Trigonal ZrNbSnS6 from first principles

ZrNbSnS6 was modelled from HfNbSnS6 (P312; itself made from SnS2 by substitution) by rearranging the Nb and Sn atoms into a pattern of space group P-31c, then replacing Hf by Zr.

Structure relaxed by r2SCAN+D3(BJ) in the program VASP. Also run on that structure: the hybrid HSE06+D3(BJ) (VASP).

Computing times, on virtual CPUs of a shared Intel Xeon server
Method | k-points | One run
r2SCAN+D3(BJ) (VASP) | 6×6×3 | not given
r2SCAN+D3(BJ) (GPAW) | 6×6×3 | 31 min on 8 CPUs
TASK (VASP) | 6×6×3 | not given
HSE06+D3(BJ) (VASP) | 6×6×4 | not given
One run is the wall time to compute the 18-atom cell from scratch, at fixed geometry with those k-points, plus any analysis of its bands, orbitals and charges, which differs between methods. HSE06+D3(BJ) (VASP) takes its exact exchange from every second k-point along each axis.

The formation energy's elemental references include the S8 molecule. HSE06+D3(BJ) tends to make a metal's bands too wide and its moments too large, so a GGA is often nearer to measurement. The density of states is a broadened average over interpolated bands, and can be 20% or more from the value at the Fermi level itself.

data_ZrNbSnS6
_symmetry_space_group_name_H-M 'P-31c'
_symmetry_Int_Tables_number 163
_cell_length_a 6.321
_cell_length_b 6.321
_cell_length_c 11.536
_cell_angle_alpha 90
_cell_angle_beta 90
_cell_angle_gamma 120
loop_
_atom_site_label
_atom_site_fract_x
_atom_site_fract_y
_atom_site_fract_z
S1 0.3443 0.0149 0.3739
Nb1 0.6667 0.3333 0.25
Sn1 0.3333 0.6667 0.25
Zr1 0 0 0.25

Formation energy (eV/atom): r2SCAN+D3(BJ) gives −1.160
Volume per atom (Å³): r2SCAN+D3(BJ) gives 22.18
Density of states within 0.4 eV of E_F (states/eV per atom): r2SCAN+D3(BJ) gives 0.24, HSE06+D3(BJ) gives 0.19

It has no band gap in r2SCAN+D3(BJ), and the states at the Fermi level are mainly Nb d and S p. It has none in HSE06+D3(BJ) either.